Relaxed structures: SnGeSi

Shear strain was applied to SnGeSi between [11-20] and [1-100]. The strain is the decrease of the right angle between them, in hundredths of a radian. Indices refer to the conventional cell of the ordered crystal (P-3m1). Only the atoms relaxed in the strained cells.

SnGeSi (P-3m1), relaxed in AM05 (VASP):
{"group": "P-3m1", "cell": {"a": 4.164, "c": 10.266}, "sites": [["Ge", "2d", "1/3", "2/3", 0.2326], ["Si", "2d", "1/3", "2/3", 0.4672], ["Sn", "2c", 0, 0, 0.1374]]}

SnGeSi (P-3m1), relaxed in r2SCAN+SOC (our DFT code):
{"group": "P-3m1", "cell": {"a": 4.161, "c": 10.252}, "sites": [["Ge", "2d", "1/3", "2/3", 0.2324], ["Si", "2d", "1/3", "2/3", 0.4665], ["Sn", "2c", 0, 0, 0.1377]]}

SnGeSi (P-3m1), relaxed in HSE06 (our DFT code):
{"group": "P-3m1", "cell": {"a": 4.159, "c": 10.249}, "sites": [["Ge", "2d", "1/3", "2/3", 0.232], ["Si", "2d", "1/3", "2/3", 0.4664], ["Sn", "2c", 0, 0, 0.1375]]}

SnGeSi (P-3m1), +1.8% shear strain between [11-20] and [1-100], relaxed in r2SCAN (our DFT code):
{"group": "P-1", "cell": {"a": 4.129, "b": 4.162, "c": 10.254, "alpha": 90.0, "beta": 90.0, "gamma": 119.22}, "sites": [["Ge", "2i", 0.3333, 0.6651, 0.7675], ["Si", "2i", 0.3333, 0.6672, 0.5335], ["Sn", "2i", 0.0001, 0.998, 0.1377]]}

SnGeSi (P-3m1), +1.8% shear strain between [11-20] and [1-100], relaxed in PBEsol (our DFT code):
{"group": "P-1", "cell": {"a": 4.119, "b": 4.152, "c": 10.229, "alpha": 90.0, "beta": 90.0, "gamma": 119.22}, "sites": [["Ge", "2i", 0.3333, 0.6652, 0.7671], ["Si", "2i", 0.3332, 0.6675, 0.5327], ["Sn", "2i", 0.0001, 0.9976, 0.1374]]}

SnGeSi (P-3m1), +1.8% shear strain between [11-20] and [1-100], relaxed in HSE06 (our DFT code):
{"group": "P-1", "cell": {"a": 4.127, "b": 4.16, "c": 10.249, "alpha": 90.0, "beta": 90.0, "gamma": 119.22}, "sites": [["Ge", "2i", 0.3333, 0.6652, 0.768], ["Si", "2i", 0.3333, 0.6672, 0.5335], ["Sn", "2i", 0.0001, 0.998, 0.1375]]}

SnGeSi (P-3m1), +3.6% shear strain between [11-20] and [1-100], relaxed in r2SCAN (our DFT code):
{"group": "P-1", "cell": {"a": 4.097, "b": 4.162, "c": 10.254, "alpha": 90.0, "beta": 90.0, "gamma": 118.44}, "sites": [["Ge", "2i", 0.3334, 0.6638, 0.7674], ["Si", "2i", 0.3331, 0.6677, 0.5334], ["Sn", "2i", 0.0002, 0.9958, 0.1377]]}

SnGeSi (P-3m1), +3.6% shear strain between [11-20] and [1-100], relaxed in PBEsol (our DFT code):
{"group": "P-1", "cell": {"a": 4.087, "b": 4.152, "c": 10.229, "alpha": 90.0, "beta": 90.0, "gamma": 118.44}, "sites": [["Ge", "2i", 0.3333, 0.6639, 0.767], ["Si", "2i", 0.333, 0.6683, 0.5325], ["Sn", "2i", 0.0003, 0.9951, 0.1374]]}

SnGeSi (P-3m1), +3.6% shear strain between [11-20] and [1-100], relaxed in HSE06 (our DFT code):
{"group": "P-1", "cell": {"a": 4.095, "b": 4.16, "c": 10.249, "alpha": 90.0, "beta": 90.0, "gamma": 118.44}, "sites": [["Ge", "2i", 0.3334, 0.6637, 0.7679], ["Si", "2i", 0.3332, 0.6678, 0.5335], ["Sn", "2i", 0.0002, 0.996, 0.1375]]}

SnGeSi (P-3m1), +5.4% shear strain between [11-20] and [1-100], relaxed in r2SCAN (our DFT code):
{"group": "P-1", "cell": {"a": 4.065, "b": 4.163, "c": 10.254, "alpha": 90.0, "beta": 90.0, "gamma": 117.66}, "sites": [["Ge", "2i", 0.3335, 0.6624, 0.7673], ["Si", "2i", 0.3328, 0.6683, 0.5333], ["Sn", "2i", 0.0004, 0.9937, 0.1377]]}

SnGeSi (P-3m1), +5.4% shear strain between [11-20] and [1-100], relaxed in PBEsol (our DFT code):
{"group": "P-1", "cell": {"a": 4.055, "b": 4.153, "c": 10.229, "alpha": 90.0, "beta": 90.0, "gamma": 117.66}, "sites": [["Ge", "2i", 0.3333, 0.6623, 0.7667], ["Si", "2i", 0.3326, 0.6692, 0.5324], ["Sn", "2i", 0.0007, 0.9929, 0.1374]]}

SnGeSi (P-3m1), +5.4% shear strain between [11-20] and [1-100], relaxed in AM05 (VASP):
{"group": "P-1", "cell": {"a": 4.067, "b": 4.165, "c": 10.266, "alpha": 90.0, "beta": 90.0, "gamma": 117.66}, "sites": [["Ge", "2i", 0.3335, 0.662, 0.767], ["Si", "2i", 0.3326, 0.6689, 0.5324], ["Sn", "2i", 0.0005, 0.9935, 0.1374]]}

SnGeSi (P-3m1), +5.4% shear strain between [11-20] and [1-100], relaxed in r2SCAN+SOC (our DFT code):
{"group": "P-1", "cell": {"a": 4.064, "b": 4.163, "c": 10.251, "alpha": 90.0, "beta": 90.0, "gamma": 117.66}, "sites": [["Ge", "2i", 0.3333, 0.6626, 0.7674], ["Si", "2i", 0.3328, 0.6683, 0.5333], ["Sn", "2i", 0.0006, 0.9935, 0.1377]]}

SnGeSi (P-3m1), +5.4% shear strain between [11-20] and [1-100], relaxed in HSE06 (our DFT code):
{"group": "P-1", "cell": {"a": 4.063, "b": 4.161, "c": 10.249, "alpha": 90.0, "beta": 90.0, "gamma": 117.66}, "sites": [["Ge", "2i", 0.3336, 0.6624, 0.7678], ["Si", "2i", 0.3329, 0.6683, 0.5334], ["Sn", "2i", 0.0004, 0.994, 0.1375]]}
